CaMgTe2O8 (P-3m1)

CaMgTe2O8 was modelled from CaMgS2O8 (P-3m1) by replacing S by Te.

r2SCAN: meta-GGA DFT (VASP), gave the structure
HSE06: hybrid DFT (VASP), at the r2SCAN geometry
PBEsol: plane-wave DFT (VASP), relaxed for itself
MACE-MPA-0+D3(BJ): machine-learned potential, relaxed for itself

Computing times, on virtual CPUs of a shared Intel Xeon server
Method | k-points | One run
r2SCAN (VASP) | 6×6×4 | 3.9 min on 1 CPU
PBEsol (VASP) | 6×6×4 | 2.7 min on 1 CPU
HSE06 (VASP) | 3×3×2 | 3.2 min on 6 CPUs
DD-r2SCANH (VASP) | 3×3×2 | 3.3 min on 6 CPUs
HSE06+BSE (VASP) | 5×5×4 | 15 min on 16 CPUs
MACE-MPA-0+D3(BJ) | n/a | under 1 s on 1 CPU
One run is the wall time to compute the 12-atom cell from scratch, at fixed geometry with those k-points, plus any analysis of its bands, orbitals and charges, which differs between methods. One run of DD-r2SCANH (VASP) leaves out the run for its permittivity. The time of a method with +BSE in its name includes its semilocal bands and screening, but not the run whose gap it borrows.

A machine-learned potential finds that this structure, once disturbed, distorts and gains at least 11 meV per atom. Spin-orbit coupling is left out of the properties listed below, though the crystal holds Te.

Trigonal, P-3m1 (No. 164), with a = 5.687 Å, c = 6.548 Å
O 2d (2/3, 1/3, 0.061), 6i (0.1567, 0.3133, 0.294)
Mg 1b (0, 0, 1/2)
Te 2d (1/3, 2/3, 0.214)
Ca 1a (0, 0, 0)

Ca has 6 O at 2.47 Å; Mg has 6 O at 2.05 Å; Te has 4 O at 1.80 to 1.82 Å.

At 0 K, PBEsol finds it unstable, with imaginary vibration at the zone centre (down to 79i cm⁻¹).

Property | r2SCAN | HSE06 | PBEsol | MACE-MPA-0+D3(BJ)
Band gap (eV) | 2.82 | 3.98 | 1.94 | n/a
Formation energy (eV/atom) | −1.705 | n/a | −1.575 | −1.705
Volume per atom (Å³) | 15.28 | n/a | 15.37 | 15.60
Bulk modulus (GPa) | 74 | n/a | 70 | n/a
Harmonic-mean electron mass (m_e) | 0.437 | n/a | 0.392 | n/a
Long-wavelength refractive index | n/a | n/a | 1.82 | n/a

In r2SCAN the gap is nearly direct; the valence edge is mainly O p; the conduction edge is mainly O p and Te s. The hybrid DD-r2SCANH in the program VASP disagrees on the band gap, giving 5.67 eV. Excitons were added by the Bethe-Salpeter equation (HSE06+BSE, in VASP), on r2SCAN bands moved rigidly to the gap of HSE06. In tests, such excitons' binding energies lay 10 to 90% above those of published calculations. The ions are held still. In a polar crystal their screening weakens the real binding, at times severalfold if it is well under 1 eV. HSE06's gap is often 1 to 3 eV too narrow in a wide-gap crystal, and about 1 eV in a thin film, which puts the excitons too low by as much, and an index up to 15% too high. In HSE06+BSE, the lowest direct exciton's binding energy is 1.49 eV and the lowest bright exciton's energy is 3.18 eV. The binding energy counts from the smallest direct gap, and that exciton is dark or weak.